Relaxed structures: Co6BSnPb

The Pb and Sn atoms of Co6BSnPb were arranged in different patterns on the sites that they share. All patterns used one cell of 18 atoms with 4 of these sites, and the atoms and the lattice relaxed.

Co6BSnPb (F-43m), spin-polarized, relaxed in PBEsol (GPAW):
{"group": "F-43m", "cell": {"a": 7.521}, "sites": [["B", "4a", 0, 0, 0], ["Co", "24f", 0, 0, 0.2599], ["Pb", "4c", 0.25, 0.25, 0.25], ["Sn", "4d", 0.25, 0.25, 0.75]]}
